Relaxed structures: RbYIn2Br6

Biaxial strain was applied to RbYIn2Br6 in the (10-10) plane. Positive strain is tensile. Indices refer to the conventional cell of the ordered crystal (R3). The atoms and the rest of the lattice relaxed, so that the only stress is the imposed one.

RbYIn2Br6 (R3), -1.6% biaxial strain in the (10-10) plane, relaxed in HSE06 (VASP):
10
Lattice="-4.0319 6.9119 2.3727 4.0384 6.9122 2.3823 -0.0054 6.9592 -4.881" pbc="T T T"
Br 0.873 9.128 -2.257
Br -1.08 12.421 -1.96
Y 0.009 10.622 -0.076
Br 2.231 12.364 -0.093
In 0.005 14.824 -0.064
In -0.017 4.272 -0.034
Br -2.351 9.18 0.271
Br 1.395 9.152 1.835
Br -1.041 12.441 1.827
Rb 4.019 6.914 2.361

RbYIn2Br6 (R3), -1.6% biaxial strain in the (10-10) plane, relaxed in PBEsol (VASP):
10
Lattice="-3.9458 6.697 2.3233 3.956 6.6974 2.3394 -0.0094 6.7367 -4.775" pbc="T T T"
Br 0.896 8.819 -2.224
Br -0.962 12.095 -1.997
Y 0.007 10.304 -0.069
In 0.025 14.415 -0.067
In -0.009 4.04 0
Br 2.204 12.041 0.045
Br -2.331 8.855 0.23
Br 1.34 8.828 1.846
Br -1.142 12.111 1.752
Rb -0.014 13.33 4.636

RbYIn2Br6 (R3), -1.6% biaxial strain in the (10-10) plane, relaxed in r2SCAN (VASP):
10
Lattice="-4.0398 6.6069 2.3584 4.0544 6.6071 2.3819 -0.0138 6.6718 -4.9259" pbc="T T T"
Br 0.842 8.655 -2.303
Br -1.034 11.956 -2.009
Rb -0.02 19.794 -0.21
In -0.018 4.111 -0.06
Y 0.011 10.143 -0.104
Br 2.241 11.882 -0.073
In -0.003 14.317 -0.11
Br -2.351 8.706 0.282
Br 1.416 8.673 1.793
Br -1.081 11.979 1.764

RbYIn2Br6 (R3), -0.8% biaxial strain in the (10-10) plane, relaxed in HSE06 (VASP):
10
Lattice="-4.0657 6.9781 2.3691 4.0705 6.9781 2.3773 -0.0048 6.9983 -4.8017" pbc="T T T"
Br 0.894 9.228 -2.214
Br -1.1 12.508 -1.916
Br 2.21 12.478 -0.056
In -0.007 4.301 -0.014
Y 0.005 10.714 -0.034
In -0.001 14.925 -0.028
Br -2.347 9.255 0.286
Br 1.412 9.239 1.861
Br -1.057 12.516 1.874
Rb 4.062 6.998 2.366

RbYIn2Br6 (R3), -0.8% biaxial strain in the (10-10) plane, relaxed in PBEsol (VASP):
10
Lattice="-3.9814 6.7599 2.3235 3.9848 6.7599 2.3294 -0.0034 6.7771 -4.703" pbc="T T T"
Br 0.919 8.909 -2.178
Br -0.981 12.179 -1.96
Rb -0.012 20.254 -0.064
In -0.004 4.066 0.004
Y 0.003 10.392 -0.032
In 0.014 14.51 -0.03
Br 2.186 12.152 0.074
Br -2.328 8.929 0.245
Br -1.156 12.187 1.793
Br 1.36 8.915 1.869

RbYIn2Br6 (R3), -0.8% biaxial strain in the (10-10) plane, relaxed in r2SCAN (VASP):
10
Lattice="-4.0778 6.6737 2.3705 4.0823 6.6737 2.3784 -0.0046 6.7017 -4.8311" pbc="T T T"
Br 0.86 8.753 -2.246
Br -1.054 12.037 -1.955
Rb -0.011 19.976 -0.095
In -0.007 4.127 -0.016
Y 0.004 10.232 -0.048
Br 2.211 12.005 -0.016
In 0.005 14.408 -0.048
Br -2.344 8.774 0.312
Br 1.438 8.759 1.828
Br -1.102 12.049 1.827

RbYIn2Br6 (R3), +0.8% biaxial strain in the (10-10) plane, relaxed in HSE06 (VASP):
10
Lattice="-4.1342 7.1043 2.3623 4.1332 7.1043 2.3605 0.001 7.0839 -4.6658" pbc="T T T"
Br 0.918 9.428 -2.145
Br -1.145 12.685 -1.839
Rb 0.009 0.053 0.011
In 0.01 4.352 0.009
Y -0.005 10.894 0.036
Br 2.169 12.711 -0.008
In -0.001 15.104 0.025
Br -2.336 9.402 0.324
Br 1.457 9.417 1.892
Br -1.076 12.674 1.953

RbYIn2Br6 (R3), +0.8% biaxial strain in the (10-10) plane, relaxed in PBEsol (VASP):
10
Lattice="-4.0483 6.88 2.3093 4.0464 6.88 2.3061 0.0019 6.8641 -4.5681" pbc="T T T"
Rb -4.035 13.742 -2.245
Br 0.967 9.098 -2.102
Br -1.022 12.343 -1.893
In 0.003 4.122 -0.006
Y -0.004 10.566 0.031
In -0.011 14.693 0.027
Br 2.151 12.369 0.117
Br -2.319 9.073 0.26
Br 1.402 9.089 1.903
Br -1.18 12.333 1.865

RbYIn2Br6 (R3), +0.8% biaxial strain in the (10-10) plane, relaxed in r2SCAN (VASP):
10
Lattice="-4.1467 6.7998 2.3753 4.145 6.7998 2.3721 0.0018 6.7729 -4.6668" pbc="T T T"
Rb -4.134 13.543 -2.279
Br 0.897 8.941 -2.145
Br -1.097 12.198 -1.858
In 0.008 4.181 0.014
Y -0.005 10.405 0.048
In -0.003 14.589 0.046
Br 2.165 12.23 0.062
Br -2.333 8.913 0.358
Br 1.483 8.929 1.886
Br -1.127 12.183 1.943

RbYIn2Br6 (R3), +1.6% biaxial strain in the (10-10) plane, relaxed in HSE06 (VASP):
10
Lattice="-4.1655 7.1663 2.3512 4.1675 7.1663 2.3548 -0.0019 7.1288 -4.6004" pbc="T T T"
Br 0.93 9.527 -2.114
Br -1.167 12.774 -1.802
Rb 0.019 0.068 0.022
In 0.021 4.382 0.01
Br 2.151 12.823 0.014
In -0.005 15.196 0.044
Y -0.009 10.985 0.069
Br -2.332 9.477 0.339
Br 1.478 9.504 1.905
Br -1.085 12.75 1.992

RbYIn2Br6 (R3), +1.6% biaxial strain in the (10-10) plane, relaxed in PBEsol (VASP):
10
Lattice="-4.0804 6.9396 2.2973 4.0785 6.9396 2.294 0.0018 6.9086 -4.4986" pbc="T T T"
Rb 0.025 6.926 -4.471
Br 0.992 9.196 -2.068
Br -1.045 12.425 -1.859
In 0.007 4.151 -0.014
Y -0.007 10.653 0.061
Br 2.132 12.478 0.137
In -0.021 14.786 0.051
Br -2.311 9.141 0.266
Br 1.422 9.176 1.919
Br -1.192 12.405 1.9

RbYIn2Br6 (R3), +1.6% biaxial strain in the (10-10) plane, relaxed in r2SCAN (VASP):
10
Lattice="-4.1787 6.8624 2.3719 4.1788 6.8624 2.372 0 6.8096 -4.5835" pbc="T T T"
Rb -4.157 13.663 -2.187
Br 0.914 9.041 -2.099
Br -1.121 12.28 -1.806
In 0.02 4.21 0.028
Y -0.01 10.493 0.096
Br 2.141 12.343 0.102
In -0.005 14.683 0.087
Br -2.326 8.98 0.376
Br 1.504 9.011 1.913
Br -1.138 12.243 2.006

RbYIn2Br6 (R3), +1.6% biaxial strain in the (10-10) plane, other dimensions held, relaxed in HSE06 (VASP):
10
Lattice="-4.1665 7.1538 2.3677 4.1665 7.1538 2.3677 0 7.1538 -4.7353" pbc="T T T"
Br 0.895 9.531 -2.201
Br -1.162 12.779 -1.865
Br 2.173 12.805 -0.058
Rb 0.008 0.051 0.011
In 0.008 4.388 0.009
Y -0.005 10.979 0.007
In 0.005 15.167 -0.013
Br -2.339 9.493 0.329
Br 1.482 9.515 1.858
Br -1.065 12.779 1.923

RbYIn2Br6 (R3), +1.6% biaxial strain in the (10-10) plane, other dimensions held, relaxed in PBEsol (VASP):
10
Lattice="-4.0795 6.9293 2.3182 4.0795 6.9293 2.3182 0 6.9293 -4.6364" pbc="T T T"
Rb 0.009 6.933 -4.624
Br 0.965 9.195 -2.15
Br -1.038 12.428 -1.915
In 0.003 4.166 -0.01
Y -0.003 10.644 0.006
In -0.005 14.769 -0.007
Br 2.16 12.449 0.076
Br -2.333 9.165 0.251
Br -1.168 12.426 1.845
Br 1.411 9.183 1.892

RbYIn2Br6 (R3), +1.6% biaxial strain in the (10-10) plane, other dimensions held, relaxed in r2SCAN (VASP):
10
Lattice="-4.1788 6.8447 2.3746 4.1788 6.8447 2.3746 0 6.8447 -4.7492" pbc="T T T"
Rb -4.172 13.669 -2.364
Br 0.886 9.04 -2.211
Br -1.12 12.284 -1.895
In 0.006 4.222 0.004
Y -0.004 10.484 0.006
Br 2.176 12.311 -0.006
In 0.003 14.651 -0.01
Br -2.34 8.999 0.347
Br 1.499 9.023 1.852
Br -1.113 12.281 1.902
